Trigonal ScMoO2 from first principles

The starting structure is a calculated one from the Alexandria database (agm002777228).

Structure relaxed by PBEsol in our DFT code. Also run on that structure: the hybrid HSE06 (our DFT code) and the hybrid HISS (our DFT code). Relaxed separately: the machine-learned potential CHGNet 0.3.0.

Computing times, on virtual CPUs of a shared AMD EPYC server
Method | k-points | One run
PBEsol (our DFT code) | 15×15×15 | 52 s on 1 CPU
r2SCAN (VASP) | 15×15×15 | not given
rMS-RPBEl (VASP) | 15×15×15 | not given
HSE06 (our DFT code) | 14×14×14 | 35 s on 12 CPUs
HISS (our DFT code) | 14×14×14 | 33 s on 12 CPUs
CHGNet 0.3.0 | n/a | under 1 s on 1 CPU
PBEsol+DMFT (w2dynamics) | 14×14×14 | not given
One run is the wall time to compute the 4-atom cell from scratch, at fixed geometry with those k-points, plus any analysis of its bands, orbitals and charges, which differs between methods. DMFT's k-points and times are for primitive cells, which can have fewer atoms, and one run covers its bands and all the iterations of its loop.

The Fermi velocity is from interpolated bands, which at times puts it 10 to 20% too low. HSE06 tends to make a metal's bands too wide and its moments too large, so a GGA is often nearer to measurement. HISS tends to make a metal's bands too wide and its moments too large, so a GGA is often nearer to measurement. HISS is a doubly range-separated hybrid on PBE, with exact exchange only at middle range. The density of states is a broadened average over interpolated bands, and can be 20% or more from the value at the Fermi level itself.

The crystal is trigonal (R-3m). Its primitive cell in POSCAR format:
ScMoO2
1.0
1.5112 2.6174 0
-1.5112 2.6174 0
0 -1.7449 6.2607
O Sc Mo
2 1 1
Direct
0.392 0.392 0.176
0.608 0.608 0.824
0 0 0
0.5 0.5 0.5

Property | Method and value
Formation energy (eV/atom) | PBEsol gives −2.170
Volume per atom (Å³) | PBEsol gives 12.38, CHGNet 0.3.0 gives 14.71
Bulk modulus (GPa) | PBEsol gives 195, CHGNet 0.3.0 gives 94
Density of states at E_F (states/eV per atom) | PBEsol gives 0.47, HSE06 gives 0.35, HISS gives 0.41
Shear modulus (GPa) | PBEsol gives 86, CHGNet 0.3.0 gives 32
Debye temperature from elasticity (K) | PBEsol gives 554, CHGNet 0.3.0 gives 350
Highest phonon at Γ (cm⁻¹) | PBEsol gives 643, CHGNet 0.3.0 gives 473
Mean Fermi velocity (10⁵ m/s) | PBEsol gives 4.8, HSE06 gives 6.4, HISS gives 5.5

It has no band gap in PBEsol, and the states at the Fermi level are mainly Mo d. It has none in HSE06 or HISS either. Dynamical mean-field theory (PBEsol+DMFT in w2dynamics; U = 3.7 eV and J = 0.53 eV on Mo d; a static U of 8 eV on O p) describes the paramagnet at 600 K. Such results depend on U and J, and some true Mott insulators stay metals. The paramagnet is a Fermi liquid. It has a mass enhancement of 1.5 and no large unscreened d moment.

At 0 K, PBEsol finds no imaginary vibration at the zone centre.